Relaxed structures: Cs3AuO

In Cs3AuO, one O atom in 6 was replaced by N or S. All runs used one cell of 30 atoms, in which the atoms and the lattice relaxed.

N substituting for O in Cs3AuO (P63/mmc), 1 in 6, spin-polarized, relaxed in r2SCAN (VASP):
{"group": "R-3", "cell": {"a": 13.676, "c": 21.291}, "sites": [["Au", "18f", 0.0003, 0.3348, 0.4149], ["Cs", "18f", 0.0001, 0.1645, 0.5873], ["Cs", "18f", 0.0008, 0.8409, 0.7505], ["Cs", "18f", 0.0013, 0.1602, 0.9169], ["N", "3b", 0, 0, 0.5], ["O", "3a", 0, 0, 0], ["O", "6c", 0, 0, 0.1667], ["O", "6c", 0, 0, 0.3341]]}

N substituting for O in Cs3AuO (P63/mmc), 1 in 6, spin-polarized, relaxed in PBEsol (VASP):
{"group": "R-3", "cell": {"a": 13.432, "c": 20.905}, "sites": [["Au", "18f", 0.0008, 0.3353, 0.4142], ["Cs", "18f", 0.0001, 0.1656, 0.5867], ["Cs", "18f", 0.0013, 0.8402, 0.7499], ["Cs", "18f", 0.0019, 0.1613, 0.9167], ["N", "3b", 0, 0, 0.5], ["O", "3a", 0, 0, 0], ["O", "6c", 0, 0, 0.1671], ["O", "6c", 0, 0, 0.335]]}

S substituting for O in Cs3AuO (P63/mmc), 1 in 6, relaxed in r2SCAN (VASP):
{"group": "R-3", "cell": {"a": 13.69, "c": 22.298}, "sites": [["Au", "18f", 0.0022, 0.6612, 0.5894], ["Cs", "18f", 0, 0.834, 0.3957], ["Cs", "18f", 0.0002, 0.8409, 0.0794], ["Cs", "18f", 0.0016, 0.1599, 0.2391], ["O", "3a", 0, 0, 0], ["O", "6c", 0, 0, 0.1603], ["O", "6c", 0, 0, 0.3209], ["S", "3b", 0, 0, 0.5]]}

S substituting for O in Cs3AuO (P63/mmc), 1 in 6, relaxed in PBEsol (VASP):
{"group": "R-3", "cell": {"a": 13.459, "c": 21.961}, "sites": [["Au", "18f", 0.0025, 0.6598, 0.5913], ["Cs", "18f", 0.0003, 0.16, 0.9208], ["Cs", "18f", 0.0003, 0.1667, 0.6042], ["Cs", "18f", 0.0013, 0.1604, 0.2391], ["O", "3a", 0, 0, 0], ["O", "6c", 0, 0, 0.1603], ["O", "6c", 0, 0, 0.321], ["S", "3b", 0, 0, 0.5]]}
